Crystal record: Ir2AgRu4 (Imm2)

Ir2AgRu4 was built from Ni2AgCu4 (Imm2; itself made from Cu by substitution) by replacing Cu by Ru, then replacing Ni by Ir.

VASP relaxed the cell in PBEsol, with PBE PAW potentials (Ru_pv, Ag, Ir), a 450 eV cutoff, Gaussian smearing of 0.1 eV. A copy was also relaxed with the machine-learned potential SevenNet-0.

Computing times, on virtual CPUs of a shared Intel Xeon server
Method | k-points | One run
PBEsol (VASP) | 12×12×12 | 97 s on 8 CPUs
r2SCAN (VASP) | 12×12×12 | 5.2 min on 8 CPUs
SevenNet-0 | n/a | under 1 s on 1 CPU
One run is the wall time to compute the 7-atom cell from scratch, at fixed geometry with those k-points, plus any analysis of its bands, orbitals and charges, which differs between methods.

The density of states is a broadened average over interpolated bands, and can be 20% or more from the value at the Fermi level itself.

Property | PBEsol | SevenNet-0
Formation energy (eV/atom) | 0.193 | 0.182
Volume per atom (Å³) | 13.97 | 14.99
Density of states at E_F (states/eV per atom) | 0.97 | n/a

It has no band gap in PBEsol, and the states at the Fermi level are mainly Ru d and Ir d.

At 0 K, SevenNet-0 finds it unstable, with imaginary vibration in a supercell of 56 atoms (down to 50i cm⁻¹). In PBEsol it is unstable against its elements.

data_Ir2AgRu4
_symmetry_space_group_name_H-M 'Imm2'
_symmetry_Int_Tables_number 44
_cell_length_a 2.696
_cell_length_b 3.792
_cell_length_c 19.135
_cell_angle_alpha 90
_cell_angle_beta 90
_cell_angle_gamma 90
loop_
_atom_site_label
_atom_site_fract_x
_atom_site_fract_y
_atom_site_fract_z
Ir1 0 0 0.1445
Ir2 0 0 0.851
Ru1 0 0 0.0073
Ru2 0 0 0.573
Ru3 0 0 0.7131
Ru4 0 0 0.282
Ag1 0 0 0.4291